Computed properties of Sb2SnTe3Se2 (P1)

Sb2SnTe3Se2 was derived from Sb2SnSe5 (P1) by replacing 60% of the Se by Te in an ordered pattern.

Method
Structure relaxed by HSE06+D3 in the program VASP. Also run on that structure: r2SCAN (VASP). Relaxed separately: r2SCAN+D3(BJ) (VASP).

Computing times, on virtual CPUs of a shared Intel Xeon server
Method | k-points | One run
HSE06+D3 (VASP) | 3×3×3 | 7.4 min on 16 CPUs
r2SCAN+D3(BJ) (VASP) | 4×5×4 | 3.9 min on 2 CPUs
r2SCAN (VASP) | 4×5×4 | 9.9 min on 1 CPU
MS-B86bl (VASP) | 4×5×4 | 8.3 min on 1 CPU
SCAN0 (VASP) | 3×3×3 | 5.7 min on 16 CPUs
One run is the wall time to compute the 8-atom cell from scratch, at fixed geometry with those k-points, plus any analysis of its bands, orbitals and charges, which differs between methods. Semilocal runs correct the energies, forces and stresses of HSE06+D3 (VASP) for a coarse k-mesh, and a single run's time leaves them out.

Spin-orbit coupling is left out of the properties listed below, though the crystal holds Sb and Te. HSE06+D3 (VASP): In tests on layered crystals, this functional mostly had a layer's own lattice within 1%, but put the layers 2 to 3% too far apart. The HSE06+D3 k-mesh is coarse, which can put its gap about 0.05 eV off.

Structure
The crystal is triclinic (P1). Its primitive cell in extended XYZ format, in Å:
8
Lattice="6.906 -0.1156 0.1404 -1.9183 6.7048 -0.2559 -0.1925 -3.6938 6.574" pbc="T T T"
Te 1.813 -0.965 4.675
Te 3.623 4.821 1.661
Te 5.171 1.662 3.986
Se 2.113 0.352 1.253
Se 5.231 -1.802 6.484
Sn 4.731 2.794 6.46
Sb -0.779 3.977 2.326
Sb 1.303 3.545 5.331

Properties
Method | Band gap (eV) | Formation energy (eV/atom) | Volume per atom (Å³) | Harmonic-mean electron mass (m_e)
HSE06+D3 | 1.65 | n/a | 37.20 | n/a
r2SCAN+D3(BJ) | 1.00 | −0.130 | 35.91 | 0.634
r2SCAN | 1.20 | n/a | n/a | n/a

In HSE06+D3 the gap is indirect. SCAN0 typically makes a semiconductor's gap 0.7 eV too wide. The hybrid SCAN0 in the program VASP disagrees on the band gap, giving 2.44 eV. Rev-vdW-DF2 in the program VASP disagrees on the band gap, giving 0.42 eV. The machine-learned potential SevenNet-l3i5+D3(BJ) has no result, as it relaxes the crystal to another structure.

Stability
Its HSE06+D3 energy of mixing from Sb2SnSe5 and Sb2SnTe5 in the P1 structure is −7 meV/atom.